Relaxed structures: Zr3MoC4

In Zr3MoC4, every Zr atom was replaced by V, Nb, Hf or Ta. Each began in the structure of Zr3MoC4, and the atoms and the lattice relaxed within its symmetry.

Zr3MoC4 (I4/mmm), relaxed in LDA (VASP):
{"group": "I4/mmm", "cell": {"a": 4.553, "c": 9.102}, "sites": [["C", "4c", 0, 0.5, 0], ["C", "4e", 0, 0, 0.2529], ["Mo", "2b", 0, 0, 0.5], ["Zr", "2a", 0, 0, 0], ["Zr", "4d", 0, 0.5, 0.25]]}

Zr3MoC4 (I4/mmm), relaxed in MS1 (VASP):
{"group": "I4/mmm", "cell": {"a": 4.608, "c": 9.221}, "sites": [["C", "4c", 0, 0.5, 0], ["C", "4e", 0, 0, 0.2517], ["Mo", "2b", 0, 0, 0.5], ["Zr", "2a", 0, 0, 0], ["Zr", "4d", 0, 0.5, 0.25]]}

V3MoC4 (I4/mmm), relaxed in PBEsol (our DFT code):
{"group": "I4/mmm", "cell": {"a": 4.182, "c": 8.345}, "sites": [["C", "4c", 0, 0.5, 0], ["C", "4e", 0, 0, 0.2446], ["Mo", "2b", 0, 0, 0.5], ["V", "2a", 0, 0, 0], ["V", "4d", 0, 0.5, 0.25]]}

V3MoC4 (I4/mmm), relaxed in r2SCAN+SOC (our DFT code):
{"group": "I4/mmm", "cell": {"a": 4.209, "c": 8.397}, "sites": [["C", "4c", 0, 0.5, 0], ["C", "4e", 0, 0, 0.2445], ["Mo", "2b", 0, 0, 0.5], ["V", "2a", 0, 0, 0], ["V", "4d", 0, 0.5, 0.25]]}

Nb3MoC4 (I4/mmm), unstable to distortion according to a learned potential, relaxed in PBEsol (our DFT code):
{"group": "I4/mmm", "cell": {"a": 4.42, "c": 8.837}, "sites": [["C", "4c", 0, 0.5, 0], ["C", "4e", 0, 0, 0.2501], ["Mo", "2b", 0, 0, 0.5], ["Nb", "2a", 0, 0, 0], ["Nb", "4d", 0, 0.5, 0.25]]}

Nb3MoC4 (I4/mmm), unstable to distortion according to a learned potential, relaxed in LDA (VASP):
{"group": "I4/mmm", "cell": {"a": 4.42, "c": 8.834}, "sites": [["C", "4c", 0, 0.5, 0], ["C", "4e", 0, 0, 0.2514], ["Mo", "2b", 0, 0, 0.5], ["Nb", "2a", 0, 0, 0], ["Nb", "4d", 0, 0.5, 0.25]]}

Nb3MoC4 (I4/mmm), unstable to distortion according to a learned potential, relaxed in MS1 (VASP):
{"group": "I4/mmm", "cell": {"a": 4.441, "c": 8.883}, "sites": [["C", "4c", 0, 0.5, 0], ["C", "4e", 0, 0, 0.2493], ["Mo", "2b", 0, 0, 0.5], ["Nb", "2a", 0, 0, 0], ["Nb", "4d", 0, 0.5, 0.25]]}

Nb3MoC4 (I4/mmm), unstable to distortion according to a learned potential, relaxed in r2SCAN+SOC (our DFT code):
{"group": "I4/mmm", "cell": {"a": 4.451, "c": 8.899}, "sites": [["C", "4c", 0, 0.5, 0], ["C", "4e", 0, 0, 0.2495], ["Mo", "2b", 0, 0, 0.5], ["Nb", "2a", 0, 0, 0], ["Nb", "4d", 0, 0.5, 0.25]]}

Nb3MoC4 (I4/mmm), unstable to distortion according to a learned potential, relaxed in HSE06 (our DFT code):
{"group": "I4/mmm", "cell": {"a": 4.422, "c": 8.837}, "sites": [["C", "4c", 0, 0.5, 0], ["C", "4e", 0, 0, 0.249], ["Mo", "2b", 0, 0, 0.5], ["Nb", "2a", 0, 0, 0], ["Nb", "4d", 0, 0.5, 0.25]]}

Nb3MoC4 (I4/mmm), held on the lattice of Zr3MoC4, relaxed in r2SCAN (our DFT code):
{"group": "I4/mmm", "cell": {"a": 4.611, "c": 9.226}, "sites": [["C", "4c", 0, 0.5, 0], ["C", "4e", 0, 0, 0.2487], ["Mo", "2b", 0, 0, 0.5], ["Nb", "2a", 0, 0, 0], ["Nb", "4d", 0, 0.5, 0.25]]}

Nb3MoC4 (I4/mmm), held on the lattice of Zr3MoC4, relaxed in PBEsol (our DFT code):
{"group": "I4/mmm", "cell": {"a": 4.573, "c": 9.143}, "sites": [["C", "4c", 0, 0.5, 0], ["C", "4e", 0, 0, 0.2497], ["Mo", "2b", 0, 0, 0.5], ["Nb", "2a", 0, 0, 0], ["Nb", "4d", 0, 0.5, 0.25]]}

Nb3MoC4 (I4/mmm), held on the lattice of Zr3MoC4, relaxed in r2SCAN+SOC (our DFT code):
{"group": "I4/mmm", "cell": {"a": 4.611, "c": 9.225}, "sites": [["C", "4c", 0, 0.5, 0], ["C", "4e", 0, 0, 0.2487], ["Mo", "2b", 0, 0, 0.5], ["Nb", "2a", 0, 0, 0], ["Nb", "4d", 0, 0.5, 0.25]]}
